Relaxed structures: Ta2NiSe5

Sheets with different numbers of (010) layers were taken from layered Ta2NiSe5, stacked as in the bulk. Indices refer to the conventional cell of the ordered crystal (Cmcm). Each sheet stands free in vacuum, and its atoms and in-plane lattice relaxed.

Ta2NiSe5 (Cmcm), relaxed in PBE+D3(BJ) (GPAW):
{"group": "Cmcm", "cell": {"a": 3.444, "b": 12.68, "c": 15.561}, "sites": [["Ni", "4c", 0, 0.2977, 0.75], ["Se", "4c", 0, 0.331, 0.25], ["Se", "8f", 0, 0.141, 0.5486], ["Se", "8f", 0, 0.4223, 0.6396], ["Ta", "8f", 0, 0.2224, 0.1096]]}

A sheet of Ta2NiSe5 (Cmcm), 1 layer, relaxed in PBE+D3(BJ) (GPAW):
16
Lattice="3.4486 0 0 0 15.5592 0 0 0 17.3709" pbc="T T F"
Se 1.724 2.177 6.482
Se 1.724 5.603 6.482
Se 0 8.549 7.304
Se 0 14.789 7.304
Se 1.724 11.669 7.671
Ni 1.724 3.89 8.067
Ta 0 1.696 8.322
Ta 0 6.083 8.322
Ta 1.724 9.476 9.049
Ta 1.724 13.863 9.049
Ni 0 11.669 9.304
Se 0 3.89 9.7
Se 1.724 0.77 10.067
Se 1.724 7.01 10.067
Se 0 9.956 10.889
Se 0 13.383 10.889

A sheet of Ta2NiSe5 (Cmcm), 2 layers, relaxed in PBE+D3(BJ) (GPAW):
32
Lattice="3.4444 0 0 0 15.555 0 0 0 23.7114" pbc="T T F"
Se 1.722 2.177 6.471
Se 1.722 5.601 6.471
Se 0 8.542 7.283
Se 0 14.79 7.283
Se 1.722 11.666 7.646
Ni 1.722 3.889 8.056
Ta 0 1.697 8.313
Ta 0 6.08 8.313
Ta 1.722 9.478 9.029
Ta 1.722 13.854 9.029
Ni 0 11.666 9.282
Se 0 3.889 9.689
Se 1.722 0.762 10.051
Se 1.722 7.016 10.051
Se 0 9.949 10.862
Se 0 13.384 10.862
Se 0 2.171 12.849
Se 0 5.606 12.849
Se 1.722 8.539 13.661
Se 1.722 14.793 13.661
Se 0 11.666 14.023
Ni 0 3.889 14.43
Ta 1.722 1.701 14.683
Ta 1.722 6.077 14.683
Ta 0 9.475 15.398
Ta 0 13.858 15.398
Ni 1.722 11.666 15.655
Se 1.722 3.889 16.065
Se 0 0.765 16.428
Se 0 7.013 16.428
Se 1.722 9.954 17.24
Se 1.722 13.378 17.24
